Relaxed structures: Ba2MgAg7

In Ba2MgAg7, one Mg atom in 4 was replaced by Ca or Au. All runs used one cell of 40 atoms, in which the atoms and the lattice relaxed.

Ba2MgAg7 (P-4m2), relaxed in PBEsol:
{"group": "P-4m2", "cell": {"a": 4.493, "c": 11.931}, "sites": [["Ag", "1b", 0.5, 0.5, 0], ["Ag", "1c", 0.5, 0.5, 0.5], ["Ag", "1d", 0, 0, 0.5], ["Ag", "2g", 0, 0.5, 0.138], ["Ag", "2g", 0, 0.5, 0.3659], ["Ba", "2g", 0, 0.5, 0.7369], ["Mg", "1a", 0, 0, 0]]}

Ca substituting for Mg in Ba2MgAg7 (P-4m2), 1 in 4, relaxed in r2SCAN:
{"group": "I-4m2", "cell": {"a": 9.195, "c": 24.085}, "sites": [["Ag", "2c", 0, 0.5, 0.25], ["Ag", "2d", 0, 0.5, 0.75], ["Ag", "4e", 0, 0, 0.2496], ["Ag", "8g", 0.248, 0.248, 0.5], ["Ag", "8h", 0.2492, 0.2508, 0.25], ["Ag", "8i", 0, 0.2484, 0.5696], ["Ag", "8i", 0, 0.2494, 0.6847], ["Ag", "8i", 0, 0.25, 0.1843], ["Ag", "8i", 0, 0.2659, 0.0704], ["Ba", "8i", 0, 0.2479, 0.3681], ["Ba", "8i", 0, 0.2528, 0.8657], ["Ca", "2a", 0, 0, 0], ["Mg", "2b", 0, 0, 0.5], ["Mg", "4f", 0, 0.5, 0.5031]]}

Ca substituting for Mg in Ba2MgAg7 (P-4m2), 1 in 4, relaxed in PBEsol:
{"group": "I-4m2", "cell": {"a": 8.985, "c": 24.124}, "sites": [["Ag", "2c", 0, 0.5, 0.25], ["Ag", "2d", 0, 0.5, 0.75], ["Ag", "4e", 0, 0, 0.2496], ["Ag", "8g", 0.2469, 0.2469, 0.5], ["Ag", "8h", 0.2494, 0.2506, 0.25], ["Ag", "8i", 0, 0.2486, 0.5706], ["Ag", "8i", 0, 0.2496, 0.6838], ["Ag", "8i", 0, 0.2502, 0.1834], ["Ag", "8i", 0, 0.2656, 0.071], ["Ba", "8i", 0, 0.2479, 0.3676], ["Ba", "8i", 0, 0.2519, 0.8658], ["Ca", "2a", 0, 0, 0], ["Mg", "2b", 0, 0, 0.5], ["Mg", "4f", 0, 0.5, 0.503]]}

Au substituting for Mg in Ba2MgAg7 (P-4m2), 1 in 4, relaxed in r2SCAN:
{"group": "I-4m2", "cell": {"a": 9.316, "c": 23.148}, "sites": [["Ag", "2c", 0, 0.5, 0.25], ["Ag", "2d", 0, 0.5, 0.75], ["Ag", "4e", 0, 0, 0.2497], ["Ag", "8g", 0.2472, 0.2472, 0.5], ["Ag", "8h", 0.2493, 0.2507, 0.75], ["Ag", "8i", 0, 0.2497, 0.1843], ["Ag", "8i", 0, 0.2502, 0.567], ["Ag", "8i", 0, 0.2513, 0.6847], ["Ag", "8i", 0, 0.2527, 0.0655], ["Au", "2a", 0, 0, 0], ["Ba", "8i", 0, 0.2449, 0.8733], ["Ba", "8i", 0, 0.2515, 0.3687], ["Mg", "2b", 0, 0, 0.5], ["Mg", "4f", 0, 0.5, 0.0002]]}

Au substituting for Mg in Ba2MgAg7 (P-4m2), 1 in 4, relaxed in PBEsol:
{"group": "I-4m2", "cell": {"a": 9.076, "c": 23.324}, "sites": [["Ag", "2c", 0, 0.5, 0.25], ["Ag", "2d", 0, 0.5, 0.75], ["Ag", "4e", 0, 0, 0.2504], ["Ag", "8g", 0.2499, 0.2499, 0], ["Ag", "8h", 0.2484, 0.2516, 0.75], ["Ag", "8i", 0, 0.2496, 0.1839], ["Ag", "8i", 0, 0.2502, 0.5674], ["Ag", "8i", 0, 0.2511, 0.0677], ["Ag", "8i", 0, 0.2516, 0.683], ["Au", "2a", 0, 0, 0], ["Ba", "8i", 0, 0.2455, 0.8728], ["Ba", "8i", 0, 0.2513, 0.3683], ["Mg", "2b", 0, 0, 0.5], ["Mg", "4f", 0, 0.5, 0.0008]]}
